Relaxed structures: Ti2Ta5

One point defect at a time was put into Ti2Ta5: Ta vacancy (next to 8 Ta); Ta vacancy (next to 13 Ta and 1 Ti). The perfect cell has 35 atoms. Its lattice was held, and the atoms relaxed.

A neutral Ta vacancy (next to 8 Ta) in Ti2Ta5 (I4/mmm), 35-atom cell, relaxed in r2SCAN:
{"group": "I4/m", "cell": {"a": 7.401, "c": 22.747}, "sites": [["Ta", "4e", 0, 0, 0.1544], ["Ta", "4e", 0, 0, 0.4275], ["Ta", "8h", 0.0847, 0.2992, 0.5], ["Ta", "16i", 0.0959, 0.2825, 0.0704], ["Ta", "16i", 0.1019, 0.2969, 0.3597], ["Ti", "4e", 0, 0, 0.2859], ["Ti", "16i", 0.1065, 0.3222, 0.2118]]}

A neutral Ta vacancy (next to 8 Ta) in Ti2Ta5 (I4/mmm), 35-atom cell, relaxed in PBEsol:
{"group": "I4/m", "cell": {"a": 7.326, "c": 22.625}, "sites": [["Ta", "4e", 0, 0, 0.1535], ["Ta", "4e", 0, 0, 0.4273], ["Ta", "8h", 0.0869, 0.2997, 0.5], ["Ta", "16i", 0.0957, 0.2855, 0.0709], ["Ta", "16i", 0.1011, 0.2978, 0.3589], ["Ti", "4e", 0, 0, 0.2852], ["Ti", "16i", 0.1051, 0.3188, 0.212]]}

A neutral Ta vacancy (next to 13 Ta and 1 Ti) in Ti2Ta5 (I4/mmm), 35-atom cell, relaxed in r2SCAN:
{"group": "I4", "cell": {"a": 7.401, "c": 22.747}, "sites": [["Ta", "2a", 0, 0, 0.2538], ["Ta", "2a", 0, 0, 0.3989], ["Ta", "2a", 0, 0, 0.548], ["Ta", "2a", 0, 0, 0.8254], ["Ta", "8c", 0.0823, 0.2964, 0.4729], ["Ta", "8c", 0.0961, 0.2677, 0.038], ["Ta", "8c", 0.097, 0.2821, 0.9034], ["Ta", "8c", 0.098, 0.3002, 0.3295], ["Ta", "8c", 0.1051, 0.2998, 0.7584], ["Ti", "2a", 0, 0, 0.1245], ["Ti", "2a", 0, 0, 0.6837], ["Ti", "8c", 0.0998, 0.3153, 0.6094], ["Ti", "8c", 0.1041, 0.322, 0.1865]]}

A neutral Ta vacancy (next to 13 Ta and 1 Ti) in Ti2Ta5 (I4/mmm), 35-atom cell, relaxed in PBEsol:
{"group": "I4", "cell": {"a": 7.326, "c": 22.625}, "sites": [["Ta", "2a", 0, 0, 0.2539], ["Ta", "2a", 0, 0, 0.3988], ["Ta", "2a", 0, 0, 0.5473], ["Ta", "2a", 0, 0, 0.8251], ["Ta", "8c", 0.0843, 0.2969, 0.4729], ["Ta", "8c", 0.0951, 0.2712, 0.0393], ["Ta", "8c", 0.0967, 0.2845, 0.9031], ["Ta", "8c", 0.0986, 0.3004, 0.3291], ["Ta", "8c", 0.1044, 0.3008, 0.7577], ["Ti", "2a", 0, 0, 0.1251], ["Ti", "2a", 0, 0, 0.6836], ["Ti", "8c", 0.1007, 0.3118, 0.61], ["Ti", "8c", 0.104, 0.3206, 0.1861]]}
